Relaxed structures: WTi2O6

The outermost plane of Ti on both faces of a (10-10) film of WTi2O6 was replaced by V, Nb or Mo. The film has 27 atoms in its cell. They relaxed, at the in-plane lattice that an earlier step gave it.

A (10-10) film of WTi2O6, about 13 Å thick (on the ordered crystal's own axes), spin-polarized, relaxed in PBEsol:
27
Lattice="4.9544 0 0 0 4.3871 0 0 0 24.442" pbc="T T F"
O 1.492 1.181 6.524
O 3.462 3.206 6.524
Ti 0 0 6.785
W 2.477 2.194 7.756
O 4.049 1.102 8.048
O 0.906 3.285 8.048
O 1.687 1.069 9.324
O 3.267 3.318 9.324
Ti 0 0 9.364
Ti 2.477 0 10.736
O 4.127 1.08 10.865
O 0.828 3.308 10.865
O 1.608 1.072 12.221
W 0 2.194 12.221
O 3.347 3.315 12.221
O 4.127 1.08 13.577
O 0.828 3.308 13.577
Ti 2.477 0 13.706
Ti 0 0 15.078
O 1.687 1.069 15.118
O 3.267 3.318 15.118
O 4.049 1.102 16.394
O 0.906 3.285 16.394
W 2.477 2.194 16.686
Ti 0 0 17.657
O 1.492 1.181 17.919
O 3.462 3.206 17.919

A (10-10) film of WTi2O6, about 13 Å thick (on the ordered crystal's own axes), with V for the outermost Ti, spin-polarized, relaxed in PBEsol:
27
Lattice="4.9544 0 0 0 4.3871 0 0 0 24.3819" pbc="T T F"
O 1.496 1.158 6.577
O 3.459 3.229 6.577
V 0 0 6.692
W 2.477 2.194 7.765
O 4.052 1.06 7.956
O 0.903 3.327 7.956
Ti 0 0 9.345
O 1.671 1.078 9.321
O 3.284 3.309 9.321
Ti 2.477 0 10.72
O 4.141 1.075 10.811
O 0.813 3.312 10.811
O 1.604 1.068 12.191
W 0 2.194 12.191
O 3.351 3.319 12.191
O 4.141 1.075 13.571
O 0.813 3.312 13.571
Ti 2.477 0 13.662
Ti 0 0 15.037
O 1.671 1.078 15.061
O 3.284 3.309 15.061
O 4.052 1.06 16.425
O 0.903 3.327 16.425
W 2.477 2.194 16.617
V 0 0 17.69
O 1.496 1.158 17.805
O 3.459 3.229 17.805

A (10-10) film of WTi2O6, about 13 Å thick (on the ordered crystal's own axes), with Nb for the outermost Ti, relaxed in PBEsol:
27
Lattice="4.9544 0 0 0 4.3871 0 0 0 24.3819" pbc="T T F"
O 1.512 1.191 6.451
O 3.442 3.196 6.451
Nb 0 0 6.734
W 2.477 2.194 7.768
O 4.082 1.162 8.044
O 0.872 3.225 8.044
Ti 0 0 9.328
O 1.696 1.061 9.271
O 3.258 3.326 9.271
Ti 2.477 0 10.72
O 4.12 1.086 10.838
O 0.835 3.301 10.838
O 1.612 1.069 12.191
W 0 2.194 12.191
O 3.343 3.318 12.191
O 4.12 1.086 13.544
O 0.835 3.301 13.544
Ti 2.477 0 13.661
Ti 0 0 15.054
O 1.696 1.061 15.111
O 3.258 3.326 15.111
O 4.082 1.162 16.338
O 0.872 3.225 16.338
W 2.477 2.194 16.614
Nb 0 0 17.648
O 1.512 1.191 17.931
O 3.442 3.196 17.931

A (10-10) film of WTi2O6, about 13 Å thick (on the ordered crystal's own axes), with Mo for the outermost Ti, spin-polarized, relaxed in PBEsol:
27
Lattice="4.9544 0 0 0 4.3871 0 0 0 24.3819" pbc="T T F"
O 1.51 1.155 6.558
O 3.445 3.232 6.558
Mo 0 0 6.76
W 2.477 2.194 7.807
O 4.085 1.168 8.024
O 0.869 3.219 8.024
Ti 0 0 9.286
O 1.69 1.058 9.299
O 3.264 3.329 9.299
Ti 2.477 0 10.727
O 4.123 1.084 10.834
O 0.831 3.303 10.834
O 1.609 1.068 12.191
W 0 2.194 12.191
O 3.345 3.319 12.191
O 4.123 1.084 13.548
O 0.831 3.303 13.548
Ti 2.477 0 13.655
Ti 0 0 15.096
O 1.69 1.058 15.083
O 3.264 3.329 15.083
O 4.085 1.168 16.358
O 0.869 3.219 16.358
W 2.477 2.194 16.575
Mo 0 0 17.622
O 1.51 1.155 17.823
O 3.445 3.232 17.823
